Relaxed structures: Ga4Si2TeSe

Hydrostatic pressure was applied to Ga4Si2TeSe. The atoms and the lattice relaxed at each pressure.

Ga4Si2TeSe (I-4), at 1 GPa, relaxed in HSE06 (VASP):
{"group": "I-4", "cell": {"a": 5.773, "c": 11.607}, "sites": [["Ga", "8g", 0.2128, 0.7607, 0.1289], ["Se", "2d", 0, 0.5, 0.75], ["Si", "2a", 0, 0, 0], ["Si", "2c", 0, 0.5, 0.25], ["Te", "2b", 0, 0, 0.5]]}

Ga4Si2TeSe (I-4), at 1 GPa, relaxed in PBEsol (GPAW):
{"group": "I-4", "cell": {"a": 5.771, "c": 11.609}, "sites": [["Ga", "8g", 0.2153, 0.761, 0.129], ["Se", "2d", 0, 0.5, 0.75], ["Si", "2a", 0, 0, 0], ["Si", "2c", 0, 0.5, 0.25], ["Te", "2b", 0, 0, 0.5]]}

Ga4Si2TeSe (I-4), at 1 GPa, relaxed in r2SCAN (VASP):
{"group": "I-4", "cell": {"a": 5.764, "c": 11.582}, "sites": [["Ga", "8g", 0.2121, 0.7608, 0.1289], ["Se", "2d", 0, 0.5, 0.75], ["Si", "2a", 0, 0, 0], ["Si", "2c", 0, 0.5, 0.25], ["Te", "2b", 0, 0, 0.5]]}

Ga4Si2TeSe (I-4), at 2 GPa, relaxed in HSE06 (VASP):
{"group": "I-4", "cell": {"a": 5.745, "c": 11.551}, "sites": [["Ga", "8g", 0.2133, 0.7609, 0.129], ["Se", "2d", 0, 0.5, 0.75], ["Si", "2a", 0, 0, 0], ["Si", "2c", 0, 0.5, 0.25], ["Te", "2b", 0, 0, 0.5]]}

Ga4Si2TeSe (I-4), at 2 GPa, relaxed in PBEsol (GPAW):
{"group": "I-4", "cell": {"a": 5.742, "c": 11.551}, "sites": [["Ga", "8g", 0.2157, 0.7611, 0.1291], ["Se", "2d", 0, 0.5, 0.75], ["Si", "2a", 0, 0, 0], ["Si", "2c", 0, 0.5, 0.25], ["Te", "2b", 0, 0, 0.5]]}

Ga4Si2TeSe (I-4), at 2 GPa, relaxed in r2SCAN (VASP):
{"group": "I-4", "cell": {"a": 5.735, "c": 11.526}, "sites": [["Ga", "8g", 0.2126, 0.7609, 0.129], ["Se", "2d", 0, 0.5, 0.75], ["Si", "2a", 0, 0, 0], ["Si", "2c", 0, 0.5, 0.25], ["Te", "2b", 0, 0, 0.5]]}

Ga4Si2TeSe (I-4), at 4 GPa, relaxed in HSE06 (VASP):
{"group": "I-4", "cell": {"a": 5.691, "c": 11.446}, "sites": [["Ga", "8g", 0.2141, 0.7612, 0.1291], ["Se", "2d", 0, 0.5, 0.75], ["Si", "2a", 0, 0, 0], ["Si", "2c", 0, 0.5, 0.25], ["Te", "2b", 0, 0, 0.5]]}

Ga4Si2TeSe (I-4), at 4 GPa, relaxed in PBEsol (GPAW):
{"group": "I-4", "cell": {"a": 5.689, "c": 11.448}, "sites": [["Ga", "8g", 0.2163, 0.7613, 0.1292], ["Se", "2d", 0, 0.5, 0.75], ["Si", "2a", 0, 0, 0], ["Si", "2c", 0, 0.5, 0.25], ["Te", "2b", 0, 0, 0.5]]}

Ga4Si2TeSe (I-4), at 4 GPa, relaxed in r2SCAN (VASP):
{"group": "I-4", "cell": {"a": 5.682, "c": 11.424}, "sites": [["Ga", "8g", 0.2134, 0.7612, 0.1291], ["Se", "2d", 0, 0.5, 0.75], ["Si", "2a", 0, 0, 0], ["Si", "2c", 0, 0.5, 0.25], ["Te", "2b", 0, 0, 0.5]]}
